Ti3MoSi2 (Fmm2)

Ti3MoSi2 was modelled from Ta3MoSi2 (Fmm2; itself made from Ta2Si by substitution) by replacing Ta by Ti.

The DFT code relaxed the cell in r2SCAN, with the DFT code's soft PAW datasets, plane waves to 500 eV, Gaussian smearing of 0.1 eV. A copy was also relaxed with the hybrid HSE06.

Computing times, on virtual CPUs of a shared AMD EPYC server
Method | k-points | One run
r2SCAN | 10×10×10 | 83 s on 1 CPU
r2SCAN+SOC | 10×10×10 | 99 s on 2 CPUs
HSE06 | 8×8×8 | 77 s on 4 CPUs
PBEsol+DMFT (w2dynamics) | 8×8×8 | not given
One run is the wall time to compute the 6-atom cell from scratch, at fixed geometry with those k-points, plus any analysis of its bands, orbitals and charges, which differs between methods. DMFT's k-points and times are for primitive cells, which can have fewer atoms, and one run covers its bands and all the iterations of its loop.

The plasma energy is the unscreened one, from the bands' slopes on the Fermi surface, which was sampled on a fine grid of its own, and not on the k-mesh. It is not the plasmon's energy, which is shifted by transitions between bands. Among metals that have been measured, Drude fits to optical data mostly come within 10% of such values for simple and noble metals. They are up to about 40% lower for transition metals and their compounds, and lower still for strongly correlated ones. The mean over directions is a root mean square. The resistivity is only the part that phonons cause in a perfect, ordered crystal, by the Boltzmann equation with harmonic phonons and no thermal expansion. In tests, half of 74 compounds measured 1.1 to 2 times r2SCAN's value, or 1.2 to 2.1 times PBEsol's, in part from their defects. A quarter measured more, carbides often several times as much, and a few about a third less than was computed. The mean over directions is the inverse of the mean conductivity, and is near a polycrystal's value. HSE06 tends to make a metal's bands too wide and its moments too large, so a GGA is often nearer to measurement.

The crystal is orthorhombic (Fmm2). Its primitive cell in POSCAR format:
Ti3MoSi2
1.0
0 4.2164 4.3214
2.4765 0 4.3214
2.4765 4.2164 0
Si Mo Ti
2 1 3
Direct
0.2506 0.2506 0.2494
0.7506 0.7506 0.7494
0.8439 0.8439 0.1561
0.153 0.153 0.847
0.3408 0.6611 0.3389
0.6611 0.3408 0.6592

Property | r2SCAN | HSE06
Formation energy (eV/atom) | −0.672 | −0.686
Volume per atom (Å³) | 15.04 | 14.88
Resistivity from phonons at 300 K (mean over directions), in μΩ cm | 41.5 | n/a
Drude plasma energy (mean over directions), in eV | 3.44 | n/a

It has no band gap in r2SCAN, and the states at the Fermi level are mainly Ti d. It has none in HSE06 either. Dynamical mean-field theory (PBEsol+DMFT in w2dynamics; U = 3.2 eV and J = 0.53 eV on Mo d; U = 3.7 eV and J = 0.57 eV on Ti d) describes the paramagnet at 600 K. Such results depend on U and J. The paramagnet is a Fermi liquid. It has a mass enhancement of 1.2 and no large unscreened d moment.

At 0 K, r2SCAN finds no imaginary vibration in a supercell of 48 atoms.